Relaxed structures: Ag9Cu

Films of Ag9Cu with (101) faces were cut to different thicknesses. Each has the bulk's composition, and bare surfaces. Indices refer to the conventional cell of the ordered crystal (P4/mmm). On the cubic axes of the simpler crystal in which Cu and Ag aren't told apart, (101) is of the type {551}. The in-plane lattice was held at the bulk's, and all atoms relaxed.

The (101) surface of Ag9Cu (P4/mmm), 8.5 Å film, relaxed in r2SCAN:
30
Lattice="20.0498 0 0 0 2.9028 0 0 0 21.0156" pbc="T T F"
Ag 11.752 0 6.553
Ag 1.46 1.451 6.657
Ag 15.87 0 7.131
Ag 5.605 1.451 7.156
Ag 9.555 1.451 7.598
Cu 19.671 0 7.893
Ag 13.622 1.451 8.098
Ag 3.389 0 8.163
Ag 7.418 0 8.756
Ag 17.684 1.451 8.754
Ag 11.4 0 9.357
Ag 1.195 1.451 9.462
Ag 15.37 0 9.908
Ag 5.181 1.451 9.97
Cu 19.212 0 10.508
Ag 9.187 1.451 10.508
Ag 13.192 1.451 11.046
Ag 3.003 0 11.107
Ag 17.178 1.451 11.553
Ag 6.973 0 11.659
Ag 10.955 0 12.259
Ag 0.689 1.451 12.261
Ag 14.984 0 12.852
Ag 4.751 1.451 12.917
Cu 18.752 0 13.122
Ag 8.819 1.451 13.418
Ag 2.503 0 13.885
Ag 12.769 1.451 13.859
Ag 16.914 1.451 14.358
Ag 6.621 0 14.462

The (101) surface of Ag9Cu (P4/mmm), 8.5 Å film, relaxed in PBEsol:
30
Lattice="19.8347 0 0 0 2.8676 0 0 0 21.0156" pbc="T T F"
Ag 11.636 0 6.6
Ag 1.459 1.434 6.69
Ag 15.689 0 7.17
Ag 5.547 1.434 7.186
Ag 9.46 1.434 7.637
Cu 19.447 0 7.899
Ag 13.473 1.434 8.143
Ag 3.356 0 8.192
Ag 7.339 0 8.776
Ag 17.479 1.434 8.782
Ag 11.277 0 9.371
Ag 1.183 1.434 9.459
Ag 15.206 0 9.923
Ag 5.13 1.434 9.968
Cu 19.006 0 10.508
Ag 9.088 1.434 10.508
Ag 13.047 1.434 11.048
Ag 2.971 0 11.093
Ag 6.9 0 11.645
Ag 16.993 1.434 11.557
Ag 10.837 0 12.24
Ag 0.698 1.434 12.233
Ag 14.82 0 12.824
Ag 4.703 1.434 12.872
Cu 18.564 0 13.117
Ag 8.716 1.434 13.378
Ag 2.487 0 13.846
Ag 12.63 1.434 13.83
Ag 16.717 1.434 14.325
Ag 6.54 0 14.416

The (101) surface of Ag9Cu (P4/mmm), 11.3 Å film, relaxed in r2SCAN:
40
Lattice="20.0498 0 0 0 2.9028 0 0 0 23.8531" pbc="T T F"
Ag 11.807 0 6.585
Ag 1.435 1.451 6.606
Ag 15.881 0 7.146
Ag 5.59 1.451 7.118
Ag 9.577 1.451 7.589
Cu 19.645 0 7.844
Ag 3.371 0 8.119
Ag 13.669 1.451 8.158
Ag 7.41 0 8.719
Ag 17.682 1.451 8.767
Ag 11.413 0 9.36
Ag 1.183 1.451 9.403
Ag 5.159 1.451 9.921
Ag 15.46 0 9.956
Cu 19.214 0 10.446
Ag 9.176 1.451 10.482
Ag 2.954 0 11.074
Ag 13.214 1.451 11.051
Ag 6.967 0 11.635
Ag 17.321 1.451 11.662
Ag 10.987 0 12.218
Ag 0.633 1.451 12.191
Ag 15 0 12.779
Ag 4.74 1.451 12.802
Cu 18.79 0 13.407
Ag 8.778 1.451 13.371
Ag 2.495 0 13.897
Ag 12.795 1.451 13.932
Ag 6.542 0 14.493
Ag 16.771 1.451 14.45
Ag 10.544 0 15.134
Ag 0.272 1.451 15.086
Ag 14.584 0 15.734
Ag 4.285 1.451 15.695
Cu 18.36 0 16.009
Ag 8.377 1.451 16.264
Ag 2.074 0 16.707
Ag 12.365 1.451 16.735
Ag 16.52 1.451 17.247
Ag 6.147 0 17.268

The (101) surface of Ag9Cu (P4/mmm), 11.3 Å film, relaxed in PBEsol:
40
Lattice="19.8347 0 0 0 2.8676 0 0 0 23.8531" pbc="T T F"
Ag 11.676 0 6.651
Ag 1.435 1.434 6.671
Ag 15.696 0 7.207
Ag 5.523 1.434 7.174
Ag 9.472 1.434 7.648
Cu 19.414 0 7.866
Ag 3.335 0 8.181
Ag 13.509 1.434 8.214
Ag 7.325 0 8.761
Ag 17.477 1.434 8.816
Ag 11.281 0 9.391
Ag 1.16 1.434 9.425
Ag 5.111 1.434 9.947
Ag 15.277 0 9.982
Cu 19.001 0 10.484
Ag 9.075 1.434 10.499
Ag 2.929 0 11.078
Ag 13.063 1.434 11.067
Ag 6.898 0 11.641
Ag 17.104 1.434 11.667
Ag 10.864 0 12.212
Ag 0.657 1.434 12.186
Ag 14.833 0 12.775
Ag 4.698 1.434 12.786
Cu 18.595 0 13.369
Ag 8.687 1.434 13.354
Ag 2.485 0 13.871
Ag 12.65 1.434 13.906
Ag 16.602 1.434 14.428
Ag 6.48 0 14.462
Ag 0.285 1.434 15.037
Ag 10.437 0 15.092
Ag 4.253 1.434 15.639
Ag 14.427 0 15.672
Cu 18.182 0 15.987
Ag 8.29 1.434 16.205
Ag 2.066 0 16.646
Ag 12.238 1.434 16.679
Ag 6.086 0 17.203
Ag 16.326 1.434 17.182
